Relaxed structures: Ga2SeTe2

In Ga2SeTe2, one Se atom in 6 was replaced by P, Cl or As. All runs used one cell of 30 atoms, in which the atoms and the lattice relaxed.

Ga2SeTe2 (Cc), relaxed in r2SCAN:
{"group": "Cc", "cell": {"a": 12.453, "b": 7.106, "c": 7.971, "beta": 120.69}, "sites": [["Ga", "4a", 0.1553, 0.3945, 0.4972], ["Ga", "4a", 0.4995, 0.4435, 0.5013], ["Se", "4a", 0.196, 0.0893, 0.6304], ["Te", "4a", 0.0163, 0.4152, 0.1107], ["Te", "4a", 0.3567, 0.3922, 0.1165]]}

Ga2SeTe2 (Cc), relaxed in r2SCAN+D3(BJ)-ATM:
{"group": "Cc", "cell": {"a": 12.322, "b": 7.059, "c": 7.925, "beta": 120.75}, "sites": [["Ga", "4a", 0.1551, 0.3946, 0.4979], ["Ga", "4a", 0.4998, 0.4428, 0.5011], ["Se", "4a", 0.1986, 0.0879, 0.6315], ["Te", "4a", 0.0139, 0.4163, 0.1105], ["Te", "4a", 0.3564, 0.3886, 0.1152]]}

P substituting for Se in Ga2SeTe2 (Cc), 1 in 6, spin-polarized, relaxed in r2SCAN:
30
Lattice="-4.0732 -0.0113 6.8249 8.3494 0.0124 6.8721 -6.1909 10.6362 -0.029" pbc="T T T"
Ga -0.078 2.72 3.439
Ga -2.035 6.677 3.417
Te 3.924 0.601 4.194
Te -2.275 4.127 4.168
Te 1.923 4.325 4.194
Te -4.29 7.847 4.189
Se -0.124 7.719 4.32
P -0.103 0.604 4.376
Ga -4.11 0.412 6.816
Ga 4.079 0.758 6.843
Ga 2.145 3.971 6.826
Ga -2.138 4.295 6.812
Ga -4.078 7.499 6.827
Ga -8.341 7.834 6.784
Te -0.101 2.79 7.607
Te -4.318 2.941 7.61
Te -6.319 6.319 7.603
Te 1.891 6.51 7.603
Te -0.093 9.884 7.65
Te -4.309 10.042 7.58
Se 4.05 2.931 7.741
Se -2.157 6.467 7.713
Se -8.357 10.03 7.659
Ga -4.141 9.869 10.22
Ga 0.093 3.134 10.263
Ga 2.031 6.342 10.254
Ga 0.171 10.271 10.296
Te -0.155 7.701 11.011
Te 4.063 0.768 11.057
Se 2.025 4.161 11.136

P substituting for Se in Ga2SeTe2 (Cc), 1 in 6, spin-polarized, relaxed in PBEsol:
30
Lattice="-4.0138 -0.0181 6.7523 8.1272 0.023 6.7391 -6.0353 10.4741 -0.0006" pbc="T T T"
Ga -0.069 2.671 3.413
Ga -1.998 6.579 3.37
Te 3.725 0.579 4.106
Te -2.31 4.042 4.097
Te 1.873 4.361 4.084
Te -4.22 7.832 4.113
Se -0.087 7.596 4.315
P -0.077 0.622 4.474
Ga -4.028 0.396 6.731
Ga 3.951 0.735 6.742
Ga 2.082 3.915 6.698
Ga -2.132 4.204 6.726
Ga -4.004 7.387 6.735
Ga -8.191 7.677 6.729
Te -0.122 2.65 7.456
Te -4.325 2.902 7.527
Te -6.198 6.124 7.498
Te 1.732 6.432 7.471
Te -0.094 9.665 7.546
Te -4.31 9.911 7.488
Se 3.994 2.908 7.646
Se -2.069 6.379 7.635
Se -8.102 9.873 7.604
Ga 0.063 3.082 10.105
Ga 1.925 6.267 10.108
Ga -4.088 9.731 10.111
Ga 0.192 10.137 10.183
Te -0.281 7.583 10.838
Te 3.923 0.844 10.859
Se 2.009 4.084 10.999

P substituting for Se in Ga2SeTe2 (Cc), 1 in 6, spin-polarized, relaxed in r2SCAN+D3(BJ)-ATM:
30
Lattice="-4.0412 -0.0125 6.7879 8.2475 0.0134 6.8132 -6.1222 10.567 -0.0188" pbc="T T T"
Ga -0.084 2.7 3.422
Ga -2.014 6.628 3.395
Te -2.284 4.09 4.142
Te 3.844 0.588 4.158
Te 1.897 4.323 4.152
Te -4.252 7.822 4.158
Se -0.104 7.658 4.302
P -0.086 0.594 4.369
Ga -4.071 0.414 6.776
Ga 4.017 0.753 6.797
Ga 2.117 3.952 6.774
Ga -2.131 4.266 6.775
Ga -4.04 7.457 6.786
Ga -8.268 7.782 6.758
Te -0.11 2.747 7.548
Te 1.829 6.476 7.549
Te -4.304 9.986 7.538
Te -4.312 2.93 7.568
Te -6.262 6.252 7.554
Te -0.102 9.796 7.591
Se -8.252 9.973 7.634
Se 4.023 2.923 7.688
Se -2.118 6.436 7.671
Ga 0.081 3.106 10.195
Ga 1.985 6.301 10.188
Ga -4.117 9.804 10.167
Ga 0.165 10.198 10.227
Te -0.201 7.644 10.938
Te 4.002 0.786 10.968
Se 2.013 4.123 11.068

Cl substituting for Se in Ga2SeTe2 (Cc), 1 in 6, relaxed in r2SCAN:
30
Lattice="-4.0891 -0.0206 6.8277 8.4003 0.1051 6.8861 -6.1357 10.6751 0.0037" pbc="T T T"
Ga 0.154 2.89 3.502
Ga -2.012 6.734 3.47
Cl -0.471 0.497 4.088
Te 3.889 0.738 4.186
Te -2.19 4.181 4.198
Te -4.271 7.919 4.241
Te 2.17 4.584 4.278
Se -0.111 7.834 4.343
Ga 4.088 0.828 6.841
Ga -2.092 4.342 6.828
Ga -4.123 0.422 6.859
Ga 2.28 4.099 6.883
Ga -4.033 7.57 6.879
Ga -8.324 7.843 6.859
Te 0.013 2.92 7.638
Te -4.261 2.969 7.607
Te -0.018 9.964 7.615
Se -8.289 10.063 7.644
Te -4.251 10.133 7.601
Te -6.27 6.367 7.653
Te 1.992 6.62 7.703
Se 4.148 2.979 7.787
Se -2.119 6.515 7.752
Ga 0.227 3.265 10.298
Ga 2.174 6.409 10.341
Ga -4.171 9.984 10.258
Ga -0.023 10.111 10.265
Te 4.021 0.806 11.082
Te -0.123 7.614 11.1
Se 2.216 4.204 11.157

Cl substituting for Se in Ga2SeTe2 (Cc), 1 in 6, relaxed in PBEsol:
30
Lattice="-4.0321 -0.0231 6.7527 8.1776 0.0892 6.7471 -6.0085 10.5471 0.0243" pbc="T T T"
Ga 0.092 2.9 3.45
Ga -1.972 6.647 3.417
Cl -0.384 0.574 4.043
Te 3.691 0.687 4.091
Te -2.258 4.107 4.137
Te 2.089 4.574 4.168
Te -4.195 7.893 4.17
Se -0.062 7.723 4.309
Ga 3.957 0.786 6.729
Ga -4.063 0.405 6.786
Ga 2.204 4.035 6.77
Ga -2.093 4.272 6.763
Ga -3.969 7.475 6.797
Ga -8.191 7.724 6.804
Te -0.025 2.786 7.496
Te -4.292 2.95 7.519
Te -6.168 6.196 7.543
Te -0.067 9.743 7.479
Te -4.278 10.019 7.496
Te 1.821 6.537 7.565
Se -8.072 9.948 7.578
Se 4.087 2.938 7.682
Se -2.032 6.452 7.677
Ga 0.178 3.184 10.144
Ga -4.14 9.873 10.139
Ga -0.056 9.985 10.133
Ga 2.051 6.321 10.194
Te 3.881 0.883 10.89
Te -0.265 7.47 10.922
Se 2.171 4.113 11.018

Cl substituting for Se in Ga2SeTe2 (Cc), 1 in 6, relaxed in r2SCAN+D3(BJ)-ATM:
30
Lattice="-4.0568 -0.0241 6.7864 8.2841 0.1036 6.8146 -6.0604 10.6092 0.0141" pbc="T T T"
Ga -1.989 6.681 3.445
Ga 0.14 2.866 3.492
Cl -0.432 0.484 4.083
Te 3.791 0.722 4.14
Te -2.204 4.138 4.168
Te 2.13 4.576 4.22
Te -4.228 7.893 4.203
Se -0.088 7.776 4.315
Ga -4.085 0.424 6.823
Ga 4.016 0.823 6.783
Ga 2.244 4.078 6.816
Ga -2.089 4.311 6.788
Ga -3.992 7.527 6.832
Ga -8.245 7.791 6.828
Te -0.033 9.88 7.549
Te -4.247 10.076 7.546
Te -0.001 2.868 7.56
Te -4.257 2.958 7.574
Te -6.209 6.296 7.595
Te 1.919 6.585 7.631
Se -8.174 10.007 7.611
Se 4.115 2.972 7.719
Se -2.071 6.487 7.695
Ga 0.203 3.229 10.211
Ga -4.152 9.92 10.193
Ga -0.036 10.048 10.191
Ga 2.115 6.367 10.259
Te 3.948 0.828 10.984
Te -0.178 7.56 11.009
Se 2.184 4.167 11.077

As substituting for Se in Ga2SeTe2 (Cc), 1 in 6, spin-polarized, relaxed in r2SCAN:
30
Lattice="-4.0737 -0.0179 6.8238 8.3678 0.0247 6.8813 -6.1842 10.6505 -0.0346" pbc="T T T"
Ga -0.044 2.755 3.434
Ga -2.034 6.693 3.412
Te 3.929 0.621 4.196
Te -2.257 4.141 4.157
Te 1.95 4.366 4.194
Te -4.294 7.854 4.186
Se -0.13 7.739 4.326
As -0.049 0.57 4.453
Ga -4.113 0.41 6.814
Ga 4.091 0.768 6.847
Ga 2.163 3.989 6.824
Ga -2.127 4.301 6.801
Ga -4.071 7.51 6.825
Ga -8.345 7.835 6.774
Te -0.083 2.808 7.608
Te -4.304 2.945 7.602
Te -6.315 6.33 7.597
Te 1.91 6.527 7.612
Te -0.073 9.907 7.641
Se -8.351 10.034 7.642
Te -4.284 10.054 7.587
Se 4.063 2.941 7.742
Se -2.153 6.472 7.71
Ga -4.131 9.885 10.228
Ga 0.112 3.151 10.267
Ga 2.046 6.353 10.262
Ga 0.175 10.262 10.293
Te -0.153 7.693 11.011
Te 4.069 0.765 11.062
Se 2.051 4.168 11.137

As substituting for Se in Ga2SeTe2 (Cc), 1 in 6, spin-polarized, relaxed in PBEsol:
30
Lattice="-4.0123 -0.0214 6.7525 8.1512 0.0389 6.7555 -6.0303 10.4865 -0.0039" pbc="T T T"
Ga -0.037 2.704 3.413
Ga -1.998 6.594 3.368
Te 3.732 0.603 4.114
Te -2.291 4.055 4.092
Te 1.898 4.401 4.09
Te -4.225 7.843 4.114
Se -0.095 7.613 4.327
As -0.032 0.583 4.555
Ga -4.026 0.398 6.73
Ga 2.107 3.939 6.703
Ga -2.117 4.212 6.72
Ga -3.993 7.4 6.737
Ga -8.19 7.68 6.718
Ga 3.971 0.75 6.751
Te -0.097 2.675 7.469
Te -4.307 2.908 7.524
Te -6.19 6.137 7.495
Te 1.76 6.454 7.488
Te -0.068 9.689 7.542
Te -4.275 9.923 7.508
Se -2.062 6.385 7.636
Se -8.083 9.884 7.573
Se 4.013 2.923 7.655
Ga 0.086 3.109 10.121
Ga 1.946 6.285 10.126
Ga -4.076 9.749 10.133
Ga 0.189 10.127 10.185
Te -0.277 7.575 10.845
Te 3.933 0.848 10.871
Se 2.039 4.1 11.01

As substituting for Se in Ga2SeTe2 (Cc), 1 in 6, spin-polarized, relaxed in r2SCAN+D3(BJ)-ATM:
30
Lattice="-4.0412 -0.0188 6.7876 8.2671 0.024 6.8245 -6.1175 10.5818 -0.0258" pbc="T T T"
Ga -0.052 2.735 3.415
Ga -2.013 6.642 3.39
Te -2.269 4.103 4.131
Te 3.85 0.606 4.162
Te 1.923 4.361 4.153
Te -4.255 7.828 4.156
Se -0.11 7.676 4.307
As -0.032 0.56 4.441
Ga -8.272 7.784 6.749
Ga -4.074 0.413 6.775
Ga 4.03 0.762 6.802
Ga 2.135 3.969 6.774
Ga -2.12 4.272 6.764
Ga -4.033 7.467 6.785
Te -6.259 6.264 7.548
Te -4.279 9.996 7.548
Te -0.093 2.764 7.551
Te -4.3 2.935 7.559
Te 1.849 6.492 7.559
Te -0.083 9.819 7.582
Se -8.247 9.979 7.617
Se 4.036 2.933 7.692
Se -2.113 6.44 7.669
Ga 0.099 3.122 10.201
Ga 2.001 6.311 10.199
Ga -4.106 9.818 10.177
Ga 0.166 10.189 10.224
Te -0.199 7.636 10.94
Te 4.01 0.783 10.976
Se 2.039 4.13 11.07
